MgHg7S2Te6 (Pm)

MgHg7S2Te6 was built from Zn4STe3 (R3m; itself made from ZnTe by substitution) by replacing Zn by Mg, then replacing 87.5% of the Mg by Hg in an ordered pattern.

How was it computed?
The geometry is from PBEsol (VASP, 450 eV cutoff) under symmetry constraints. Single-point runs followed with the hybrid HSE06 (VASP). Values from the machine-learned potential PET-OMat-S follow a separate relaxation.

Computing times, on virtual CPUs of a shared Intel Xeon server
Method | k-points | One run
PBEsol (VASP) | 6×3×2 | 5.5 min on 2 CPUs
r2SCAN (VASP) | 6×3×2 | 2.6 min on 8 CPUs
r2SCAN0 (VASP) | 3×2×1 | 5.4 min on 8 CPUs
HSE06 (VASP) | 3×2×1 | 3.4 min on 8 CPUs
PET-OMat-S | n/a | under 1 s on 1 CPU
One run is the wall time to compute the 16-atom cell from scratch, at fixed geometry with those k-points, plus any analysis of its bands, orbitals and charges, which differs between methods.

An atom moved by 0.9 Å as the cell relaxed, so its bonds may not be those that it was built with. Spin-orbit coupling is left out of the properties listed below, though the crystal holds Hg and Te. The formation energy's elemental references include the S8 molecule.

Where are the atoms?
Monoclinic, Pm (No. 6), with a = 7.991 Å, b = 4.456 Å, c = 14.775 Å, β = 100.2°
S 1b (0.088, 1/2, 0.6954), 1a (0.517, 0, 0.6725)
Hg 1b (0.854, 1/2, 0.1215), 1a (0.374, 0, 0.1193), 1a (0.127, 0, 0.3708), 1b (0.609, 1/2, 0.3937), 1a (0.977, 0, 0.6245), 1b (0.112, 1/2, 0.8782), 1a (0.615, 0, 0.8410)
Mg 1b (0.379, 1/2, 0.6529)
Te 1a (0.058, 0, 0.1807), 1b (0.558, 1/2, 0.1970), 1a (0.819, 0, 0.4438), 1b (0.302, 1/2, 0.4545), 1a (0.317, 0, 0.9282), 1b (0.793, 1/2, 0.9261)

What does the calculation predict?
Property | PBEsol | HSE06 | PET-OMat-S
Band gap (eV) | 0.00 | 0.21 | n/a
Formation energy (eV/atom) | −0.246 | n/a | −0.257
Volume per atom (Å³) | 32.36 | n/a | 34.61
Bulk modulus (GPa) | n/a | n/a | 28

It has no band gap in PBEsol.

What is known of its stability?
At 0 K, PET-OMat-S finds no imaginary vibration in a supercell of 64 atoms.